Computed properties of TaAg2In (F-43m)

TaAg2In was derived from ZrAg2In (F-43m) by replacing Zr by Ta.

Method
Structure relaxed by r2SCAN in our DFT code. Relaxed separately: PBEsol (our DFT code).

Computing times, on virtual CPUs of a shared AMD EPYC server
Method | k-points | One run
r2SCAN (our DFT code) | 10×10×10 | 18 s on 1 CPU
PBEsol (our DFT code) | 10×10×10 | 16 s on 1 CPU
rMS-RPBEl (VASP) | 10×10×10 | not given
SCAN (VASP) | 10×10×10 | not given
HSE06 (our DFT code) | 8×8×8 | 43 s on 4 CPUs
One run is the wall time to compute the 4-atom cell from scratch, at fixed geometry with those k-points, plus any analysis of its bands, orbitals and charges, which differs between methods.

The plasma energy is the unscreened one, from the bands' slopes on the Fermi surface, which was sampled on a fine grid of its own, and not on the k-mesh. It is not the plasmon's energy, which is shifted by transitions between bands. Among metals that have been measured, Drude fits to optical data mostly come within 10% of such values for simple and noble metals. They are up to about 40% lower for transition metals and their compounds, and lower still for strongly correlated ones. Spin-orbit coupling can matter with Ta: in tests on metals with 5d elements, it lowered the plasma energy by 5% typically and 17% at most. The resistivity is only the part that phonons cause in a perfect, ordered crystal, by the Boltzmann equation with harmonic phonons and no thermal expansion. ABINIT's is scaled to our DFT code's PBEsol plasma energy. In tests, half of 74 compounds measured 1.1 to 2 times r2SCAN's value, or 1.2 to 2.1 times PBEsol's, in part from their defects. A quarter measured more, carbides often several times as much, and a few about a third less than was computed. Spin-orbit coupling is left out, and can matter with Ta: in tests with Ta, W, Re, Ir and Pt, leaving it out put the resistivity 4 to 36% low.

Structure
{"space_group": "F-43m (No. 216)", "abc_angstrom": [6.655, 6.655, 6.655], "angles": [90, 90, 90], "sites": [["Ta", "4b", 0, 0, 0.5], ["Ag", "4a", 0, 0, 0], ["Ag", "4c", 0.25, 0.25, 0.25], ["In", "4d", 0.25, 0.25, 0.75]]}

Stability
At 0 K, r2SCAN finds no imaginary vibration in a supercell of 108 atoms, though the machine-learned potential PET-OMAD-S finds a vibration that is very soft or unstable. In r2SCAN it is unstable against its elements.

Properties
Formation energy (eV/atom): r2SCAN gives 0.444, PBEsol gives 0.388
Volume per atom (Å³): r2SCAN gives 18.42, PBEsol gives 17.97
Resistivity from phonons at 300 K (mean over directions), in μΩ cm: r2SCAN gives 34.9, PBEsol gives 31.9
Drude plasma energy (mean over directions), in eV: r2SCAN gives 3.76, PBEsol gives 3.51

It has no band gap in r2SCAN, and the states at the Fermi level are mainly Ta d. It has none in HSE06 either.